Tl3Al2GaSe5Te (Cm)

Tl3Al2GaSe5Te was derived from In3Ga3Se5Te (Cm; itself made from InSe by substitution) by replacing In by Tl, then replacing 66.7% of the Ga by Al in an ordered pattern.

Method
Structure relaxed by r2SCAN+D3(BJ) in our DFT code. Relaxed separately: PBE+D3(BJ) (our DFT code).

Computing times, on virtual CPUs of a shared Intel Xeon (Granite Rapids) server
Method | k-points | One run
r2SCAN+D3(BJ) (our DFT code) | 6×3×6 | 2.9 min on 4 CPUs
r2SCAN+D3(BJ) (VASP) | 6×3×6 | not given
PBE+D3(BJ) (our DFT code) | 6×3×6 | 5.1 min on 1 CPU
r2SCAN+D4 (our DFT code) | 6×3×6 | 3.2 min on 2 CPUs
One run is the wall time to compute the 12-atom cell from scratch, at fixed geometry with those k-points, plus any analysis of its bands, orbitals and charges, which differs between methods.

Spin-orbit coupling is left out of the properties listed below, though the crystal holds Te and Tl.

Structure
data_Tl3Al2GaSe5Te
_symmetry_space_group_name_H-M 'Cm'
_symmetry_Int_Tables_number 8
_cell_length_a 20.355
_cell_length_b 3.956
_cell_length_c 9.597
_cell_angle_alpha 90
_cell_angle_beta 116.89
_cell_angle_gamma 90
loop_
_atom_site_label
_atom_site_fract_x
_atom_site_fract_y
_atom_site_fract_z
Al1 0.9974 0 0.021
Al2 0.7551 0 0.1275
Ga1 0.334 0 0.6785
Se1 0.4179 0 0.9627
Se2 0.5516 0 0.6257
Se3 0.078 0 0.2884
Se4 0.2179 0 0.9664
Se5 0.883 0 0.2865
Tl1 0.0591 0 0.8275
Tl2 0.6743 0 0.2862
Tl3 0.4023 0 0.5015
Te1 0.7448 0 0.6396

Properties
Property | Method and value
Band gap (eV) | r2SCAN+D3(BJ) gives 1.00, PBE+D3(BJ) gives 0.44
Formation energy (eV/atom) | r2SCAN+D3(BJ) gives −0.522, PBE+D3(BJ) gives −0.382
Volume per atom (Å³) | r2SCAN+D3(BJ) gives 28.72, PBE+D3(BJ) gives 28.38
Bulk modulus (GPa) | PBE+D3(BJ) gives 26

In r2SCAN+D3(BJ) the gap is direct; the valence edge is mainly Se p.

Stability
At 0 K, PBE+D3(BJ) finds no imaginary vibration at the zone centre. Its r2SCAN+D3(BJ) energy of mixing from Tl3Ga3Se5Te and Tl3Al3Se5Te in the Cm structure is −13 meV/atom.